Monoclinic Y3Ni3Ga8 from first principles

The starting structure is Materials Project mp-1216196.

Method
VASP relaxed the atoms and the lattice in PBE, with PBE PAW potentials (Ni_pv, Ga_d, Y_sv), a 520 eV cutoff, Gaussian smearing of 0.1 eV and 7×7×7 k-points along the computed cell's own vectors. The spins are collinear and spin–orbit coupling is left out, so no moment has an orbital part. An atom's moment is the part within a sphere round it, so the atoms' moments needn't add up to the cell's.

Computing times, on virtual CPUs of a shared server
Method | k-points | Work | Runs | Total CPU time
PBE (VASP) | 7×7×7 | 1 cell of 14 atoms, relaxed | 7 | 30 h
A total includes any relaxation, mostly from another method's geometry, and further runs for band edges, spin states, other properties or references, whose cells and meshes can differ.

The PBE formation energy is against the pure elements, each relaxed by the same method, and has no fitted corrections. In a test on known compounds, such values lay typically 0.05 eV per atom from measured enthalpies, and over 0.18 in one case of ten. It doesn't show whether the crystal is stable against other compounds.

Structure
The crystal is monoclinic, Cm (No. 8), with a = 15.554 Å, b = 4.152 Å, c = 9.579 Å, β = 127.2°. These and the sites are of the conventional cell, and the computed one has 14 atoms.

Element | Site | Position | Spin moment in PBE (μB)
Ni | 2a | 0.6629, 0, 0.2895 | 0.00
Ni | 2a | 0.3393, 0, 0.9839 | 0.00
Ni | 2a | 0.6552, 0, 0.0231 | 0.00
Ga | 2a | 0.5008, 0, 0.7165 | 0.00
Ga | 2a | 0.5023, 0, 0.2740 | 0.00
Ga | 2a | 0.1573, 0, 0.4177 | 0.00
Ga | 2a | 0.8439, 0, 0.5697 | 0.00
Ga | 2a | 0.1539, 0, 0.8873 | 0.00
Ga | 2a | 0.8403, 0, 0.1050 | 0.00
Ga | 2a | 0.9995, 0, 0.4927 | 0.00
Ga | 2a | 0.3433, 0, 0.7443 | 0.00
Y | 2a | 0.3075, 0, 0.3005 | 0.00
Y | 2a | 0.6846, 0, 0.6819 | 0.00
Y | 2a | 0.0092, 0, 0.0139 | 0.00

Results
Net spin moment of the 14-atom cell: PBE gives 0.00 μB
Formation energy: PBE gives −0.571 eV/atom
Volume: PBE gives 17.60 Å³ per atom

In PBE the state given has no atom with a moment of 0.1 μB or more, and no gap or one of under 0.1 eV. Its spins started with sizes of 1.5 μB on Ni. The crystal was first relaxed from a start with parallel spins, and two other patterns of signs were then tried at that geometry. Both ended with much the same moments as the first. An order that wasn't tried may lie lower. The relaxation kept the symmetry of the atoms and their starting spins. Any distortions of under 0.02 Å were then averaged out.